Relaxed structures: Ga7P3As2Sb2

One point defect at a time was put into Ga7P3As2Sb2: P vacancy (site 2 of 3); Sb-on-P antisite (site 2 of 3). The perfect cell has 42 atoms. Its lattice was held, and the atoms relaxed.

A neutral P vacancy (site 2 of 3) in Ga7P3As2Sb2 (Cm), 42-atom cell, spin-polarized, relaxed in r2SCAN:
41
Lattice="-0.002 -6.9946 -0.0017 -6.0564 -3.499 0.0017 -2.0089 -1.172 -23.119" pbc="T T T"
Ga -4.031 -4.672 -22.951
Ga -6.049 -8.167 -22.945
Ga -2.008 -1.174 -22.945
As -4.03 -7.001 -22.138
As -6.046 -3.506 -22.135
As -2.014 -3.506 -22.137
Ga -4.032 -7.002 -19.657
Ga -6.046 -3.508 -19.654
Ga -2.016 -3.507 -19.657
P -4.033 -9.331 -18.926
P -6.054 -5.841 -18.927
P -2.011 -5.839 -18.929
Ga -4.028 -9.27 -16.517
Ga -6.106 -5.882 -16.521
Ga -1.949 -5.879 -16.524
P -6.053 -8.173 -15.859
Ga -4.029 -4.673 -15.923
P -2.006 -1.174 -15.859
Ga -6.052 -8.165 -13.514
Ga -2.014 -8.161 -13.516
Sb -4.035 -6.61 -12.664
Sb -5.719 -3.691 -12.653
Sb -2.345 -3.688 -12.658
Ga -4.035 -6.973 -10.044
Ga -6.035 -3.507 -10.035
Ga -2.031 -3.505 -10.04
Sb -4.036 -9.309 -8.91
Sb -6.064 -5.834 -8.907
Sb -2.008 -5.831 -8.909
Ga -4.037 -9.315 -6.234
Ga -6.063 -5.834 -6.232
Ga -2.01 -5.833 -6.234
P -6.056 -8.161 -5.495
P -2.018 -8.159 -5.497
P -4.037 -4.663 -5.518
Ga -6.056 -8.162 -3.112
Ga -2.02 -8.16 -3.113
Ga -4.038 -4.664 -3.127
As -4.039 -6.993 -2.301
As -6.054 -3.5 -2.299
As -2.021 -3.499 -2.305

A neutral P vacancy (site 2 of 3) in Ga7P3As2Sb2 (Cm), 42-atom cell, spin-polarized, relaxed in PBEsol (doubtful: it relaxed to a cell whose proportions differ from the given one's by over 8%):
41
Lattice="-0.0018 -6.9776 -0.0016 -6.0419 -3.4903 0.0016 -2.0046 -1.1688 -23.0547" pbc="T T T"
Ga -6.037 -8.147 -22.877
Ga -4.024 -4.661 -22.878
Ga -2.005 -1.172 -22.877
As -6.038 -10.474 -22.061
As -4.022 -6.987 -22.062
As -2.011 -3.498 -22.062
Ga -4.026 -6.988 -19.58
Ga -6.038 -3.499 -19.577
Ga -2.015 -3.499 -19.58
P -6.039 -5.824 -18.855
P -2.016 -5.822 -18.853
P -4.026 -2.339 -18.847
Ga -6.092 -5.858 -16.455
Ga -1.959 -5.857 -16.453
Ga -4.026 -9.253 -16.445
P -6.043 -8.149 -15.811
P -2.007 -1.171 -15.811
Ga -4.028 -4.662 -15.735
Ga -6.04 -8.141 -13.463
Ga -2.004 -8.139 -13.465
Sb -4.024 -6.557 -12.678
Sb -5.66 -3.701 -12.671
Sb -2.374 -3.693 -12.662
Ga -4.02 -6.95 -10.056
Ga -6.007 -3.502 -10.05
Ga -2.026 -3.498 -10.045
Sb -4.02 -9.282 -8.905
Sb -6.045 -5.822 -8.902
Sb -1.99 -5.823 -8.908
Ga -4.025 -9.291 -6.232
Ga -6.047 -5.82 -6.23
Ga -2.001 -5.821 -6.233
P -6.04 -8.141 -5.493
P -4.024 -4.652 -5.52
P -2.009 -1.163 -5.492
Ga -6.041 -8.143 -3.112
Ga -2.014 -8.141 -3.113
Ga -4.026 -4.653 -3.13
As -4.029 -6.976 -2.298
As -6.038 -3.492 -2.296
As -2.016 -3.491 -2.297

A neutral Sb-on-P antisite (site 2 of 3) in Ga7P3As2Sb2 (Cm), 42-atom cell, relaxed in r2SCAN:
42
Lattice="-0.002 -6.9946 -0.0017 -6.0564 -3.499 0.0017 -2.0089 -1.172 -23.119" pbc="T T T"
Ga -6.048 -8.169 -23.058
Ga -2.012 -8.166 -23.059
Ga -4.028 -4.669 -23.078
As -4.031 -6.992 -22.272
As -6.04 -3.509 -22.27
As -2.017 -3.507 -22.271
Ga -4.031 -6.993 -19.827
Ga -6.042 -3.507 -19.825
Ga -2.017 -3.506 -19.827
P -4.032 -9.306 -19.117
P -6.072 -5.848 -19.115
P -1.99 -5.847 -19.117
Ga -4.032 -9.173 -16.762
Ga -6.187 -5.914 -16.76
Ga -1.876 -5.912 -16.762
P -6.051 -8.166 -15.982
P -2.012 -1.17 -15.982
Sb -4.032 -4.668 -15.931
Ga -6.05 -8.166 -13.623
Ga -2.012 -1.17 -13.623
Ga -4.031 -4.669 -13.361
Sb -6.101 -10.469 -12.511
Sb -4.036 -7.051 -12.509
Sb -1.97 -3.474 -12.51
Ga -6.074 -10.484 -9.901
Ga -4.031 -7.028 -9.899
Ga -1.988 -3.488 -9.901
Sb -6.036 -5.824 -8.874
Sb -2.032 -5.822 -8.877
Sb -4.032 -2.356 -8.874
Ga -6.051 -5.829 -6.236
Ga -2.023 -5.827 -6.239
Ga -4.036 -2.339 -6.236
P -6.056 -8.164 -5.545
P -2.02 -8.161 -5.546
P -4.038 -4.666 -5.53
Ga -6.055 -8.164 -3.187
Ga -2.02 -8.159 -3.189
Ga -4.039 -4.666 -3.177
As -6.059 -10.493 -2.381
As -4.038 -6.998 -2.381
As -2.018 -3.497 -2.395

A neutral Sb-on-P antisite (site 2 of 3) in Ga7P3As2Sb2 (Cm), 42-atom cell, relaxed in PBEsol (doubtful: it relaxed to a cell whose proportions differ from the given one's by over 8%):
42
Lattice="-0.0018 -6.9776 -0.0016 -6.0419 -3.4903 0.0016 -2.0046 -1.1688 -23.0547" pbc="T T T"
Ga -6.034 -8.149 -22.981
Ga -2.008 -8.145 -22.983
Ga -4.018 -4.657 -23.007
As -4.021 -6.974 -22.208
As -6.025 -3.501 -22.206
As -2.013 -3.499 -22.208
Ga -4.022 -6.976 -19.764
Ga -6.028 -3.499 -19.762
Ga -2.013 -3.497 -19.764
P -4.022 -9.287 -19.084
P -6.054 -5.832 -19.081
P -1.989 -5.831 -19.084
Ga -4.022 -9.147 -16.743
Ga -6.175 -5.901 -16.74
Ga -1.868 -5.9 -16.743
P -6.036 -8.146 -15.962
P -2.007 -1.167 -15.962
Sb -4.021 -4.656 -15.912
Ga -6.036 -8.146 -13.621
Ga -2.008 -1.166 -13.621
Ga -4.023 -4.656 -13.352
Sb -6.089 -10.442 -12.474
Sb -4.024 -7.04 -12.474
Sb -1.959 -3.463 -12.476
Ga -6.067 -10.454 -9.876
Ga -4.025 -7.014 -9.875
Ga -1.982 -3.476 -9.878
Sb -6.019 -5.807 -8.826
Sb -2.033 -5.805 -8.828
Sb -4.024 -2.354 -8.826
Ga -6.036 -5.815 -6.179
Ga -2.018 -5.812 -6.181
Ga -4.025 -2.334 -6.179
P -6.04 -8.144 -5.524
P -2.014 -8.14 -5.526
P -4.028 -4.655 -5.506
Ga -6.039 -8.144 -3.165
Ga -2.014 -8.138 -3.167
Ga -4.03 -4.655 -3.152
As -6.045 -10.467 -2.369
As -4.028 -6.981 -2.369
As -2.012 -3.489 -2.387
